Relaxed structures: MgBe2S3

In MgBe2S3, every S atom was replaced by Se or Te. Each began in the structure of MgBe2S3, and the atoms and the lattice relaxed within its symmetry.

MgBe2Se3 (Cc), held on the lattice of MgBe2S3, relaxed in r2SCAN (VASP):
{"group": "Cc", "cell": {"a": 6.265, "b": 10.975, "c": 6.206, "beta": 108.35}, "sites": [["Be", "4a", 0.0037, 0.2582, 0.5114], ["Be", "4a", 0.4991, 0.0834, 0.5091], ["Mg", "4a", 0.499, 0.4142, 0.4934], ["Se", "4a", 0.093, 0.4207, 0.3718], ["Se", "4a", 0.1439, 0.2694, 0.8766], ["Se", "4a", 0.145, 0.1041, 0.4012]]}

MgBe2Se3 (Cc), held on the lattice of MgBe2S3, relaxed in PBEsol (VASP):
{"group": "Cc", "cell": {"a": 6.231, "b": 10.939, "c": 6.16, "beta": 108.21}, "sites": [["Be", "4a", 0.0046, 0.259, 0.5141], ["Be", "4a", 0.4986, 0.0837, 0.5105], ["Mg", "4a", 0.4982, 0.415, 0.4882], ["Se", "4a", 0.0899, 0.4213, 0.3725], ["Se", "4a", 0.1457, 0.1066, 0.3997], ["Se", "4a", 0.1467, 0.2709, 0.8787]]}
